Relaxed structures: C2H12Ga2N2

Shear strain was applied to C2H12Ga2N2 between [001] and [010]. The strain is the decrease of the right angle between them, in hundredths of a radian. Only the atoms relaxed in the strained cells.

C2H12Ga2N2 (P21/c), +0.75% shear strain between [001] and [010], relaxed in HSE06+D3 (VASP):
{"group": "P-1", "cell": {"a": 4.985, "b": 7.21, "c": 9.678, "alpha": 90.38, "beta": 91.25, "gamma": 90.19}, "sites": [["C", "2i", 0.0068, 0.7637, 0.5404], ["C", "2i", 0.4919, 0.2634, 0.9577], ["Ga", "2i", 0.112, 0.0433, 0.3255], ["Ga", "2i", 0.3887, 0.5431, 0.1749], ["H", "2i", 0.0074, 0.0631, 0.1722], ["H", "2i", 0.026, 0.3017, 0.6687], ["H", "2i", 0.0776, 0.4993, 0.1613], ["H", "2i", 0.0844, 0.3687, 0.432], ["H", "2i", 0.224, 0.7454, 0.5472], ["H", "2i", 0.2334, 0.6721, 0.8861], ["H", "2i", 0.2673, 0.1726, 0.6152], ["H", "2i", 0.2746, 0.2446, 0.9508], ["H", "2i", 0.4177, 0.8689, 0.071], ["H", "2i", 0.4228, 0.0001, 0.3383], ["H", "2i", 0.4756, 0.8016, 0.8339], ["H", "2i", 0.4922, 0.5632, 0.3285], ["N", "2i", 0.0654, 0.1921, 0.6054], ["N", "2i", 0.4353, 0.6921, 0.8962]]}

C2H12Ga2N2 (P21/c), +0.75% shear strain between [001] and [010], relaxed in rVV10 (our DFT code):
{"group": "P-1", "cell": {"a": 4.944, "b": 7.162, "c": 9.628, "alpha": 90.38, "beta": 91.64, "gamma": 90.19}, "sites": [["C", "2i", 0.0051, 0.7574, 0.5419], ["C", "2i", 0.4934, 0.2572, 0.9559], ["Ga", "2i", 0.1159, 0.0454, 0.3225], ["Ga", "2i", 0.3849, 0.5449, 0.1779], ["H", "2i", 0.0105, 0.0611, 0.1662], ["H", "2i", 0.0292, 0.3067, 0.671], ["H", "2i", 0.0686, 0.4988, 0.1625], ["H", "2i", 0.0903, 0.3764, 0.4322], ["H", "2i", 0.2253, 0.7377, 0.5496], ["H", "2i", 0.2279, 0.6734, 0.8847], ["H", "2i", 0.2726, 0.1736, 0.6169], ["H", "2i", 0.2731, 0.237, 0.9482], ["H", "2i", 0.4121, 0.8763, 0.0715], ["H", "2i", 0.4319, 0.9999, 0.3371], ["H", "2i", 0.4725, 0.8068, 0.8319], ["H", "2i", 0.4895, 0.5606, 0.3344], ["N", "2i", 0.0671, 0.1949, 0.6066], ["N", "2i", 0.4336, 0.6951, 0.8952]]}

C2H12Ga2N2 (P21/c), +0.75% shear strain between [001] and [010], relaxed in r2SCAN+D3(BJ) (our DFT code):
{"group": "P-1", "cell": {"a": 4.946, "b": 7.111, "c": 9.601, "alpha": 90.38, "beta": 91.18, "gamma": 90.19}, "sites": [["C", "2i", 0.0071, 0.76, 0.5419], ["C", "2i", 0.4918, 0.2601, 0.9559], ["Ga", "2i", 0.1127, 0.0435, 0.324], ["Ga", "2i", 0.3869, 0.5435, 0.1762], ["H", "2i", 0.0099, 0.0619, 0.1695], ["H", "2i", 0.0269, 0.3064, 0.6692], ["H", "2i", 0.0747, 0.4993, 0.1607], ["H", "2i", 0.0867, 0.374, 0.4314], ["H", "2i", 0.2258, 0.7407, 0.5482], ["H", "2i", 0.2313, 0.6735, 0.8863], ["H", "2i", 0.2694, 0.1742, 0.6152], ["H", "2i", 0.2729, 0.2403, 0.9496], ["H", "2i", 0.4155, 0.8737, 0.0723], ["H", "2i", 0.4246, 0, 0.3387], ["H", "2i", 0.4749, 0.8057, 0.8334], ["H", "2i", 0.4894, 0.5621, 0.3308], ["N", "2i", 0.0658, 0.1943, 0.6058], ["N", "2i", 0.4351, 0.6939, 0.8959]]}

C2H12Ga2N2 (P21/c), +1.5% shear strain between [001] and [010], relaxed in HSE06+D3 (VASP):
{"group": "P-1", "cell": {"a": 4.986, "b": 7.21, "c": 9.678, "alpha": 90.76, "beta": 91.25, "gamma": 90.38}, "sites": [["C", "2i", 0.0065, 0.7637, 0.5395], ["C", "2i", 0.491, 0.2634, 0.9565], ["Ga", "2i", 0.1117, 0.0434, 0.3255], ["Ga", "2i", 0.3889, 0.5431, 0.175], ["H", "2i", 0.0069, 0.0632, 0.1723], ["H", "2i", 0.0267, 0.3019, 0.6697], ["H", "2i", 0.0777, 0.4988, 0.161], ["H", "2i", 0.0855, 0.3686, 0.4336], ["H", "2i", 0.2237, 0.7457, 0.5463], ["H", "2i", 0.234, 0.6718, 0.8869], ["H", "2i", 0.2675, 0.1728, 0.6157], ["H", "2i", 0.2736, 0.2444, 0.9496], ["H", "2i", 0.4189, 0.8687, 0.073], ["H", "2i", 0.4223, 0.0002, 0.3382], ["H", "2i", 0.4768, 0.8015, 0.8353], ["H", "2i", 0.4923, 0.5633, 0.3288], ["N", "2i", 0.0657, 0.1922, 0.606], ["N", "2i", 0.436, 0.692, 0.8971]]}

C2H12Ga2N2 (P21/c), +1.5% shear strain between [001] and [010], relaxed in rVV10 (our DFT code):
{"group": "P-1", "cell": {"a": 4.944, "b": 7.162, "c": 9.628, "alpha": 90.76, "beta": 91.64, "gamma": 90.38}, "sites": [["C", "2i", 0.0046, 0.7574, 0.5409], ["C", "2i", 0.4928, 0.257, 0.9547], ["Ga", "2i", 0.1164, 0.0456, 0.3227], ["Ga", "2i", 0.3848, 0.5449, 0.1778], ["H", "2i", 0.0109, 0.0618, 0.1665], ["H", "2i", 0.0297, 0.3066, 0.6722], ["H", "2i", 0.0685, 0.4983, 0.162], ["H", "2i", 0.0918, 0.3763, 0.4342], ["H", "2i", 0.2247, 0.7379, 0.5485], ["H", "2i", 0.2284, 0.6731, 0.8854], ["H", "2i", 0.2725, 0.2365, 0.9471], ["H", "2i", 0.2726, 0.1734, 0.6176], ["H", "2i", 0.4126, 0.8763, 0.0732], ["H", "2i", 0.4322, 0.0001, 0.3369], ["H", "2i", 0.4734, 0.8066, 0.8333], ["H", "2i", 0.4892, 0.5609, 0.3344], ["N", "2i", 0.0672, 0.1948, 0.6072], ["N", "2i", 0.4342, 0.695, 0.8962]]}

C2H12Ga2N2 (P21/c), +1.5% shear strain between [001] and [010], relaxed in r2SCAN+D3(BJ) (our DFT code):
{"group": "P-1", "cell": {"a": 4.946, "b": 7.111, "c": 9.601, "alpha": 90.76, "beta": 91.18, "gamma": 90.38}, "sites": [["C", "2i", 0.0056, 0.76, 0.5406], ["C", "2i", 0.4915, 0.26, 0.9552], ["Ga", "2i", 0.1132, 0.0434, 0.3244], ["Ga", "2i", 0.3867, 0.5432, 0.1763], ["H", "2i", 0.0103, 0.0614, 0.17], ["H", "2i", 0.0282, 0.3066, 0.6709], ["H", "2i", 0.0744, 0.4988, 0.1607], ["H", "2i", 0.0882, 0.3741, 0.4331], ["H", "2i", 0.2242, 0.7407, 0.5471], ["H", "2i", 0.2316, 0.6734, 0.8867], ["H", "2i", 0.2699, 0.1746, 0.6162], ["H", "2i", 0.2726, 0.2397, 0.9488], ["H", "2i", 0.4165, 0.8738, 0.0736], ["H", "2i", 0.425, 0.0005, 0.3386], ["H", "2i", 0.4757, 0.8057, 0.8343], ["H", "2i", 0.4884, 0.5616, 0.3311], ["N", "2i", 0.0663, 0.1944, 0.607], ["N", "2i", 0.4355, 0.6939, 0.8963]]}

C2H12Ga2N2 (P21/c), +2.25% shear strain between [001] and [010], relaxed in HSE06+D3 (VASP):
{"group": "P-1", "cell": {"a": 4.986, "b": 7.21, "c": 9.678, "alpha": 91.15, "beta": 91.25, "gamma": 90.57}, "sites": [["C", "2i", 0.0048, 0.7637, 0.5382], ["C", "2i", 0.4914, 0.2632, 0.9557], ["Ga", "2i", 0.1123, 0.0437, 0.3258], ["Ga", "2i", 0.3884, 0.5432, 0.1751], ["H", "2i", 0.0074, 0.0637, 0.1727], ["H", "2i", 0.0279, 0.3017, 0.6713], ["H", "2i", 0.0772, 0.4986, 0.1607], ["H", "2i", 0.0883, 0.3686, 0.4358], ["H", "2i", 0.2219, 0.7456, 0.5452], ["H", "2i", 0.2339, 0.6711, 0.8873], ["H", "2i", 0.2681, 0.1724, 0.6168], ["H", "2i", 0.274, 0.2436, 0.9486], ["H", "2i", 0.4182, 0.8687, 0.0743], ["H", "2i", 0.4227, 0.0008, 0.3382], ["H", "2i", 0.4773, 0.8011, 0.8364], ["H", "2i", 0.4914, 0.5636, 0.329], ["N", "2i", 0.0665, 0.1919, 0.6071], ["N", "2i", 0.4359, 0.6917, 0.8977]]}

C2H12Ga2N2 (P21/c), +2.25% shear strain between [001] and [010], relaxed in rVV10 (our DFT code):
{"group": "P-1", "cell": {"a": 4.944, "b": 7.163, "c": 9.629, "alpha": 91.14, "beta": 91.63, "gamma": 90.56}, "sites": [["C", "2i", 0.0032, 0.7578, 0.5397], ["C", "2i", 0.4928, 0.2571, 0.954], ["Ga", "2i", 0.1177, 0.0457, 0.3231], ["Ga", "2i", 0.3846, 0.5445, 0.1778], ["H", "2i", 0.0118, 0.0619, 0.167], ["H", "2i", 0.0308, 0.3063, 0.6738], ["H", "2i", 0.0682, 0.4975, 0.1617], ["H", "2i", 0.0936, 0.3761, 0.4361], ["H", "2i", 0.2233, 0.7384, 0.5474], ["H", "2i", 0.2285, 0.6727, 0.8857], ["H", "2i", 0.2725, 0.236, 0.9461], ["H", "2i", 0.2731, 0.1733, 0.6186], ["H", "2i", 0.4128, 0.8761, 0.0745], ["H", "2i", 0.4334, 0.0007, 0.3369], ["H", "2i", 0.474, 0.8066, 0.8343], ["H", "2i", 0.4883, 0.5605, 0.3346], ["N", "2i", 0.0678, 0.1945, 0.6083], ["N", "2i", 0.4343, 0.695, 0.8968]]}

C2H12Ga2N2 (P21/c), +2.25% shear strain between [001] and [010], relaxed in r2SCAN+D3(BJ) (our DFT code):
{"group": "P-1", "cell": {"a": 4.946, "b": 7.111, "c": 9.601, "alpha": 91.15, "beta": 91.18, "gamma": 90.57}, "sites": [["C", "2i", 0.0064, 0.7601, 0.54], ["C", "2i", 0.4897, 0.2597, 0.954], ["Ga", "2i", 0.1134, 0.0434, 0.3243], ["Ga", "2i", 0.3871, 0.543, 0.1764], ["H", "2i", 0.0107, 0.062, 0.17], ["H", "2i", 0.028, 0.3067, 0.6719], ["H", "2i", 0.0747, 0.4978, 0.1604], ["H", "2i", 0.0881, 0.374, 0.4347], ["H", "2i", 0.2251, 0.7411, 0.5462], ["H", "2i", 0.2329, 0.6735, 0.8875], ["H", "2i", 0.2692, 0.1748, 0.6167], ["H", "2i", 0.2707, 0.2393, 0.9476], ["H", "2i", 0.4185, 0.8741, 0.0752], ["H", "2i", 0.4251, 0.0002, 0.3381], ["H", "2i", 0.4776, 0.8057, 0.8358], ["H", "2i", 0.4879, 0.5616, 0.3316], ["N", "2i", 0.0657, 0.1945, 0.6074], ["N", "2i", 0.4369, 0.6941, 0.8974]]}
